Computed properties of La3YLu4O12 (Pm)

This crystal was derived from LaLuO3 (Pnma) by replacing 25% of the La by Y in an ordered pattern.

Method
The geometry is from PBEsol (VASP, 520 eV cutoff) under symmetry constraints. Single-point runs followed with the hybrid HSE06 (VASP).

Computing times, on virtual CPUs of a shared Intel Xeon server
Method | k-points | One run
PBEsol (VASP) | 3×2×3 | 11 min on 8 CPUs
r2SCAN (VASP) | 3×2×3 | 30 min on 4 CPUs
HSE06 (VASP) | 2×1×2 | 13 min on 6 CPUs
HSEsol (VASP) | 2×1×2 | 11 min on 6 CPUs
One run is the wall time to compute the 20-atom cell from scratch, at fixed geometry with those k-points, plus any analysis of its bands, orbitals and charges, which differs between methods.

The HSE06 k-mesh misses a band edge, which was reached by a step of 0.23 eV along the PBEsol bands.

Properties
Property | Method and value
Band gap (eV) | PBEsol gives 4.27, HSE06 gives 6.41
Formation energy (eV/atom) | PBEsol gives −3.578
Volume per atom (Å³) | PBEsol gives 14.13

In PBEsol the gap is nearly direct; the valence edge is mainly O p and Lu f; the conduction edge is mainly La f and Lu d.

Stability
At 0 K, the machine-learned potential MACE-MPA-0 finds no imaginary vibration in a supercell of 80 atoms. Its PBEsol energy of mixing from LaLuO3 and YLuO3 in the Pnma structure is +5 meV/atom.

Structure
data_La3YLu4O12
_symmetry_space_group_name_H-M 'Pm'
_symmetry_Int_Tables_number 6
_cell_length_a 5.726
_cell_length_b 8.298
_cell_length_c 5.949
_cell_angle_alpha 90
_cell_angle_beta 90.08
_cell_angle_gamma 90
loop_
_atom_site_label
_atom_site_fract_x
_atom_site_fract_y
_atom_site_fract_z
O1 0.3753 0 0.4255
O2 0.6202 0.5 0.5548
O3 0.8806 0.5 0.0493
O4 0.1528 0 0.9463
O5 0.3028 0.3192 0.201
O6 0.6858 0.1758 0.8146
O7 0.7983 0.1773 0.2977
O8 0.185 0.3093 0.69
Y1 0.5259 0 0.0589
La1 0.4875 0.5 0.9545
La2 0.0189 0.5 0.4455
La3 0.9889 0 0.551
Lu1 0.0034 0.2451 0.0006
Lu2 0.4996 0.2467 0.5033